Relaxed structures: CdZn6S7

One point defect at a time was put into CdZn6S7: Zn vacancy (site 2 of 6); H interstitial. The perfect cell has 42 atoms. Its lattice was held, and the atoms relaxed.

CdZn6S7 (R3m), relaxed in r2SCAN+D3(BJ):
{"group": "R3m", "cell": {"a": 3.83, "c": 66.196}, "sites": [["Cd", "3a", 0, 0, 0.999], ["S", "3a", 0, 0, 0.1084], ["S", "3a", 0, 0, 0.2478], ["S", "3a", 0, 0, 0.3952], ["S", "3a", 0, 0, 0.5347], ["S", "3a", 0, 0, 0.6823], ["S", "3a", 0, 0, 0.8215], ["S", "3a", 0, 0, 0.961], ["Zn", "3a", 0, 0, 0.1434], ["Zn", "3a", 0, 0, 0.2829], ["Zn", "3a", 0, 0, 0.4303], ["Zn", "3a", 0, 0, 0.5697], ["Zn", "3a", 0, 0, 0.7172], ["Zn", "3a", 0, 0, 0.8566]]}

A neutral Zn vacancy (site 2 of 6) in CdZn6S7 (R3m), 42-atom cell, relaxed in r2SCAN:
41
Lattice="-5.7752 -3.3343 0 5.7752 -3.3343 0 1.9251 1.1114 22.1713" pbc="T T T"
S -3.85 -2.223 1.027
S 0 -2.223 1.029
S 3.85 -2.223 1.027
Zn -3.85 -2.223 3.351
Zn 0 -2.223 3.353
Zn 3.85 -2.223 3.351
S 0 -4.446 4.122
S -1.925 -1.111 4.122
S 1.925 -1.111 4.123
Zn 0 -4.446 6.465
Zn -1.925 -1.111 6.465
Zn 1.926 -1.111 6.467
S -1.924 -3.333 7.228
S 1.925 -3.335 7.228
S 5.775 -3.334 7.228
Zn -1.926 -3.335 9.582
Zn 1.926 -3.332 9.582
Zn 0.002 -0.001 9.582
S -3.85 -2.223 10.325
S 0.001 -2.222 10.325
S 3.85 -2.222 10.325
Zn -3.849 -2.265 12.703
Zn 0.037 -2.202 12.704
Zn 3.814 -2.201 12.703
S 0.001 -4.446 13.395
S -1.925 -1.111 13.395
S 1.926 -1.111 13.435
Zn 0 -4.447 15.76
Zn -1.926 -1.111 15.76
S -1.92 -3.332 16.438
S 1.924 -3.34 16.438
S 5.77 -3.332 16.438
Zn -1.929 -3.336 18.724
Zn 1.924 -3.332 18.723
Zn 0.001 -0.002 18.723
S -3.851 -2.227 19.555
S 0.001 -2.222 19.555
S 3.846 -2.222 19.555
Cd -3.85 -2.224 22.063
Cd 0.001 -2.222 22.063
Cd 3.849 -2.222 22.063

A neutral Zn vacancy (site 2 of 6) in CdZn6S7 (R3m), 42-atom cell, relaxed in PBEsol:
41
Lattice="-5.7383 -3.313 0 5.7383 -3.313 0 1.9128 1.1043 22.0173" pbc="T T T"
S -3.826 -2.209 1.008
S 0 -2.209 1.009
S 3.825 -2.209 1.008
Zn -3.825 -2.209 3.32
Zn 0 -2.208 3.321
Zn 3.825 -2.208 3.32
S 0 -4.417 4.087
S -1.913 -1.104 4.087
S 1.913 -1.104 4.089
Zn 0 -4.417 6.419
Zn -1.912 -1.104 6.419
Zn 1.913 -1.104 6.422
S -1.911 -3.312 7.179
S 1.913 -3.314 7.179
S 5.738 -3.312 7.179
Zn -1.913 -3.313 9.521
Zn 1.913 -3.312 9.521
Zn 0.001 0 9.521
S -3.825 -2.211 10.262
S 0.003 -2.207 10.263
S 3.824 -2.207 10.262
Zn -3.825 -2.259 12.625
Zn 0.044 -2.183 12.626
Zn 3.783 -2.183 12.625
S 0.001 -4.417 13.309
S -1.912 -1.104 13.309
S 1.913 -1.104 13.393
Zn 0 -4.418 15.663
Zn -1.914 -1.104 15.663
S -1.934 -3.325 16.312
S 1.912 -3.289 16.312
S 0.02 -0.013 16.312
Zn -1.915 -3.315 18.589
Zn 1.912 -3.312 18.588
Zn 0 -0.001 18.588
S -3.827 -2.211 19.415
S 0.001 -2.208 19.415
S 3.823 -2.208 19.415
Cd -3.826 -2.209 21.9
Cd 0 -2.209 21.9
Cd 3.825 -2.209 21.9

A neutral Zn vacancy (site 2 of 6) in CdZn6S7 (R3m), 42-atom cell, relaxed in r2SCAN+D3(BJ):
41
Lattice="-5.7443 -3.3165 0 5.7443 -3.3165 0 1.9148 1.1055 22.0654" pbc="T T T"
S -3.829 -2.211 1.024
S 0 -2.211 1.023
S 3.829 -2.211 1.024
Zn -3.829 -2.211 3.337
Zn 0 -2.211 3.337
Zn 3.829 -2.211 3.337
S 0 -4.422 4.105
S -1.915 -1.105 4.105
S 1.915 -1.105 4.107
Zn 0 -4.422 6.437
Zn -1.914 -1.105 6.437
Zn 1.915 -1.105 6.44
S -1.913 -3.316 7.198
S 1.915 -3.317 7.198
S 5.744 -3.316 7.198
Zn -1.915 -3.317 9.542
Zn 1.915 -3.315 9.541
Zn 0.001 0 9.541
S -3.829 -2.213 10.283
S 0.003 -2.209 10.283
S 3.828 -2.21 10.283
Zn -3.829 -2.26 12.648
Zn 0.042 -2.187 12.649
Zn 3.788 -2.186 12.648
S 0 -4.422 13.331
S -1.915 -1.105 13.331
S 1.915 -1.105 13.407
Zn 0 -4.422 15.685
Zn -1.915 -1.106 15.685
S -1.934 -3.328 16.345
S 1.914 -3.295 16.345
S 0.018 -0.011 16.345
Zn -1.921 -3.32 18.622
Zn 1.914 -3.311 18.622
Zn 0.004 -0.003 18.622
S -3.83 -2.212 19.453
S -0.001 -2.211 19.453
S 3.829 -2.211 19.453
Cd -3.83 -2.211 21.948
Cd 0 -2.211 21.948
Cd 3.83 -2.211 21.948

A neutral H interstitial in CdZn6S7 (R3m), 42-atom cell, spin-polarized, relaxed in r2SCAN:
43
Lattice="-5.7752 -3.3343 0 5.7752 -3.3343 0 1.9251 1.1114 22.1713" pbc="T T T"
S 1.892 -5.494 1.025
S 3.779 -2.226 1.024
S -0.374 -2.007 1.209
H -1.503 -1.355 1.679
Zn -3.826 -2.241 3.346
Zn 3.878 -2.234 3.346
Zn 0.04 -2.246 3.546
S 0.028 -4.481 4.141
S 1.97 -1.118 4.141
S -1.922 -1.113 4.184
Zn 0.032 -4.475 6.477
Zn -1.91 -1.12 6.505
Zn 1.967 -1.125 6.477
S -1.887 -3.353 7.22
S 1.944 -3.346 7.227
S 0.036 -0.024 7.22
Zn -1.874 -3.365 9.55
Zn 0.053 -0.029 9.549
Zn 1.97 -3.361 9.555
S -3.798 -2.252 10.288
S 0.048 -2.251 10.292
S 3.902 -2.254 10.284
Zn -3.782 -2.262 12.616
Zn 0.067 -2.262 12.62
Zn 3.921 -2.264 12.611
S 0.069 -4.486 13.355
S -1.857 -1.151 13.356
S 1.998 -1.154 13.35
Zn 0.083 -4.497 15.683
Zn -1.839 -1.157 15.684
Zn 2.02 -1.166 15.676
S -1.838 -3.379 16.425
S 2.007 -3.387 16.426
S 0.099 -0.057 16.41
Zn 0.112 -0.064 18.734
Zn -1.813 -3.411 18.752
Zn 2.048 -3.393 18.752
S -3.742 -2.287 19.515
S 0.11 -2.284 19.515
S 3.979 -2.297 19.458
Cd 1.918 -5.426 22.005
Cd -0.117 -2.282 22.005
Cd 3.664 -2.115 22.022

A neutral H interstitial in CdZn6S7 (R3m), 42-atom cell, spin-polarized, relaxed in PBEsol:
43
Lattice="-5.7383 -3.313 0 5.7383 -3.313 0 1.9128 1.1043 22.0173" pbc="T T T"
S 1.912 -5.461 1.012
S 3.775 -2.238 1.013
S -0.347 -2.008 1.179
H -1.513 -1.336 1.631
Zn -3.783 -2.237 3.322
Zn 3.872 -2.231 3.323
Zn 0.059 -2.242 3.497
S 0.046 -4.462 4.104
S -1.888 -1.118 4.138
S 1.975 -1.121 4.104
Zn 0.042 -4.45 6.428
Zn -1.885 -1.12 6.45
Zn 1.962 -1.124 6.427
S -1.866 -3.337 7.165
S 1.943 -3.33 7.171
S 0.045 -0.028 7.164
Zn -1.861 -3.344 9.481
Zn 1.96 -3.34 9.487
Zn 0.054 -0.029 9.481
S -3.772 -2.238 10.215
S 0.049 -2.237 10.22
S 3.878 -2.24 10.213
Zn -3.765 -2.244 12.531
Zn 0.06 -2.244 12.534
Zn 3.888 -2.245 12.527
S 0.061 -4.454 13.266
S -1.852 -1.139 13.267
S 1.977 -1.141 13.263
Zn 0.068 -4.461 15.58
Zn -1.842 -1.142 15.581
Zn 1.989 -1.148 15.576
S 1.979 -3.356 16.318
S -1.842 -3.35 16.318
S 0.079 -0.046 16.311
Zn -1.826 -3.374 18.629
Zn 2.008 -3.36 18.629
Zn 0.08 -0.047 18.625
S -3.741 -2.26 19.385
S 0.086 -2.257 19.385
S 3.917 -2.263 19.355
Cd 1.938 -5.398 21.854
Cd -0.096 -2.292 21.854
Cd 3.658 -2.11 21.886

A neutral H interstitial in CdZn6S7 (R3m), 42-atom cell, spin-polarized, relaxed in r2SCAN+D3(BJ):
43
Lattice="-5.7443 -3.3165 0 5.7443 -3.3165 0 1.9148 1.1055 22.0654" pbc="T T T"
S 1.87 -5.453 1.019
S 3.744 -2.21 1.019
S -0.378 -1.993 1.201
H -1.51 -1.341 1.679
Zn -3.805 -2.228 3.329
Zn 3.857 -2.224 3.329
Zn 0.041 -2.235 3.524
S 0.027 -4.458 4.119
S 1.96 -1.11 4.119
S -1.912 -1.107 4.164
Zn 0.031 -4.451 6.444
Zn 1.956 -1.118 6.444
Zn -1.9 -1.114 6.475
S -1.877 -3.336 7.185
S 1.933 -3.327 7.192
S 0.036 -0.023 7.185
Zn -1.863 -3.348 9.504
Zn 1.96 -3.343 9.509
Zn 0.054 -0.029 9.503
S -3.776 -2.24 10.238
S 0.048 -2.239 10.243
S 3.882 -2.243 10.235
Zn -3.759 -2.252 12.556
Zn 0.069 -2.251 12.56
Zn 3.902 -2.253 12.551
S 0.071 -4.464 13.292
S -1.845 -1.146 13.293
S 1.99 -1.149 13.286
Zn 0.087 -4.475 15.609
Zn -1.826 -1.154 15.61
Zn 2.014 -1.162 15.602
S -1.824 -3.363 16.348
S 2.001 -3.371 16.349
S 0.102 -0.059 16.332
Zn 0.119 -0.068 18.646
Zn -1.794 -3.399 18.664
Zn 2.046 -3.379 18.664
S -3.714 -2.28 19.421
S 0.118 -2.276 19.421
S 3.966 -2.29 19.375
Cd 1.894 -5.393 21.895
Cd -0.128 -2.261 21.895
Cd 3.621 -2.09 21.917
